Relaxed structures: Sr2In6Sn

In Sr2In6Sn, every Sn atom was replaced by Si, Ga or Ge. Each began in the structure of Sr2In6Sn, and the atoms and the lattice relaxed within its symmetry.

Sr2In6Sn (P-3m1), relaxed in PBEsol (our DFT code):
{"group": "P-3m1", "cell": {"a": 6.669, "c": 6.504}, "sites": [["In", "6i", 0.1806, 0.3611, 0.665], ["Sn", "1a", 0, 0, 0], ["Sr", "2d", "1/3", "2/3", 0.1428]]}

Sr2In6Sn (P-3m1), relaxed in LDA (GPAW):
{"group": "P-3m1", "cell": {"a": 6.574, "c": 6.388}, "sites": [["In", "6i", 0.1809, 0.3619, 0.6649], ["Sn", "1a", 0, 0, 0], ["Sr", "2d", "1/3", "2/3", 0.1433]]}

Sr2In6Sn (P-3m1), relaxed in MS-PBEl (VASP):
{"group": "P-3m1", "cell": {"a": 6.75, "c": 6.608}, "sites": [["In", "6i", 0.1802, 0.3604, 0.6627], ["Sn", "1a", 0, 0, 0], ["Sr", "2d", "1/3", "2/3", 0.1426]]}

Sr2In6Sn (P-3m1), relaxed in r2SCAN+SOC (our DFT code):
{"group": "P-3m1", "cell": {"a": 6.741, "c": 6.553}, "sites": [["In", "6i", 0.1805, 0.361, 0.6649], ["Sn", "1a", 0, 0, 0], ["Sr", "2d", "1/3", "2/3", 0.142]]}

Sr2In6Sn (P-3m1), relaxed in HSE06 (our DFT code):
{"group": "P-3m1", "cell": {"a": 6.753, "c": 6.596}, "sites": [["In", "6i", 0.1799, 0.3598, 0.6651], ["Sn", "1a", 0, 0, 0], ["Sr", "2d", "1/3", "2/3", 0.1404]]}

Sr2In6Si (P-3m1), relaxed in PBEsol (our DFT code):
{"group": "P-3m1", "cell": {"a": 6.598, "c": 6.265}, "sites": [["In", "6i", 0.1752, 0.3504, 0.6804], ["Si", "1a", 0, 0, 0], ["Sr", "2d", "1/3", "2/3", 0.1508]]}

Sr2In6Si (P-3m1), relaxed in r2SCAN+SOC (our DFT code):
{"group": "P-3m1", "cell": {"a": 6.672, "c": 6.326}, "sites": [["In", "6i", 0.1749, 0.3498, 0.6795], ["Si", "1a", 0, 0, 0], ["Sr", "2d", "1/3", "2/3", 0.1491]]}

Sr2In6Si (P-3m1), relaxed in HSE06 (our DFT code):
{"group": "P-3m1", "cell": {"a": 6.684, "c": 6.359}, "sites": [["In", "6i", 0.1745, 0.349, 0.68], ["Si", "1a", 0, 0, 0], ["Sr", "2d", "1/3", "2/3", 0.1478]]}

Sr2In6Si (P-3m1), relaxed in LDA (SIESTA):
{"group": "P-3m1", "cell": {"a": 6.524, "c": 6.202}, "sites": [["In", "6i", 0.176, 0.352, 0.6797], ["Si", "1a", 0, 0, 0], ["Sr", "2d", "1/3", "2/3", 0.1498]]}

Sr2In6Ga (P-3m1), relaxed in PBEsol (our DFT code):
{"group": "P-3m1", "cell": {"a": 6.556, "c": 6.406}, "sites": [["Ga", "1a", 0, 0, 0], ["In", "6i", 0.1751, 0.3502, 0.6767], ["Sr", "2d", "1/3", "2/3", 0.144]]}

Sr2In6Ga (P-3m1), relaxed in r2SCAN+SOC (our DFT code):
{"group": "P-3m1", "cell": {"a": 6.627, "c": 6.459}, "sites": [["Ga", "1a", 0, 0, 0], ["In", "6i", 0.1747, 0.3495, 0.6757], ["Sr", "2d", "1/3", "2/3", 0.1433]]}

Sr2In6Ga (P-3m1), relaxed in HSE06 (our DFT code):
{"group": "P-3m1", "cell": {"a": 6.641, "c": 6.513}, "sites": [["Ga", "1a", 0, 0, 0], ["In", "6i", 0.1745, 0.3491, 0.6756], ["Sr", "2d", "1/3", "2/3", 0.1412]]}

Sr2In6Ga (P-3m1), relaxed in LDA (SIESTA):
{"group": "P-3m1", "cell": {"a": 6.489, "c": 6.314}, "sites": [["Ga", "1a", 0, 0, 0], ["In", "6i", 0.1756, 0.3513, 0.677], ["Sr", "2d", "1/3", "2/3", 0.1449]]}

Sr2In6Ge (P-3m1), relaxed in PBEsol (our DFT code):
{"group": "P-3m1", "cell": {"a": 6.603, "c": 6.386}, "sites": [["Ge", "1a", 0, 0, 0], ["In", "6i", 0.1767, 0.3535, 0.6744], ["Sr", "2d", "1/3", "2/3", 0.145]]}

Sr2In6Ge (P-3m1), relaxed in LDA (GPAW):
{"group": "P-3m1", "cell": {"a": 6.513, "c": 6.27}, "sites": [["Ge", "1a", 0, 0, 0], ["In", "6i", 0.1772, 0.3544, 0.6741], ["Sr", "2d", "1/3", "2/3", 0.1462]]}

Sr2In6Ge (P-3m1), relaxed in MS-PBEl (VASP):
{"group": "P-3m1", "cell": {"a": 6.691, "c": 6.489}, "sites": [["Ge", "1a", 0, 0, 0], ["In", "6i", 0.177, 0.354, 0.6719], ["Sr", "2d", "1/3", "2/3", 0.1455]]}

Sr2In6Ge (P-3m1), relaxed in r2SCAN+SOC (our DFT code):
{"group": "P-3m1", "cell": {"a": 6.678, "c": 6.433}, "sites": [["Ge", "1a", 0, 0, 0], ["In", "6i", 0.1765, 0.3529, 0.6744], ["Sr", "2d", "1/3", "2/3", 0.1441]]}

Sr2In6Ge (P-3m1), relaxed in HSE06 (our DFT code):
{"group": "P-3m1", "cell": {"a": 6.691, "c": 6.475}, "sites": [["Ge", "1a", 0, 0, 0], ["In", "6i", 0.1761, 0.3522, 0.6744], ["Sr", "2d", "1/3", "2/3", 0.1427]]}

Sr2In6Ga (P-3m1), held on the lattice of Sr2In6Sn, relaxed in r2SCAN (our DFT code):
{"group": "P-3m1", "cell": {"a": 6.746, "c": 6.556}, "sites": [["Ga", "1a", 0, 0, 0], ["In", "6i", 0.1742, 0.3484, 0.6753], ["Sr", "2d", "1/3", "2/3", 0.1433]]}

Sr2In6Ga (P-3m1), held on the lattice of Sr2In6Sn, relaxed in PBEsol (our DFT code):
{"group": "P-3m1", "cell": {"a": 6.669, "c": 6.504}, "sites": [["Ga", "1a", 0, 0, 0], ["In", "6i", 0.1747, 0.3493, 0.6761], ["Sr", "2d", "1/3", "2/3", 0.1441]]}

Sr2In6Ga (P-3m1), held on the lattice of Sr2In6Sn, relaxed in r2SCAN+SOC (our DFT code):
{"group": "P-3m1", "cell": {"a": 6.741, "c": 6.553}, "sites": [["Ga", "1a", 0, 0, 0], ["In", "6i", 0.1742, 0.3484, 0.6751], ["Sr", "2d", "1/3", "2/3", 0.1433]]}

Sr2In6Ga (P-3m1), held on the lattice of Sr2In6Sn, relaxed in HSE06 (our DFT code):
{"group": "P-3m1", "cell": {"a": 6.752, "c": 6.596}, "sites": [["Ga", "1a", 0, 0, 0], ["In", "6i", 0.1741, 0.3481, 0.6751], ["Sr", "2d", "1/3", "2/3", 0.1414]]}

Sr2In6Ga (P-3m1), held on the lattice of Sr2In6Sn, relaxed in LDA (SIESTA):
{"group": "P-3m1", "cell": {"a": 6.611, "c": 6.415}, "sites": [["Ga", "1a", 0, 0, 0], ["In", "6i", 0.1754, 0.3507, 0.6762], ["Sr", "2d", "1/3", "2/3", 0.1453]]}
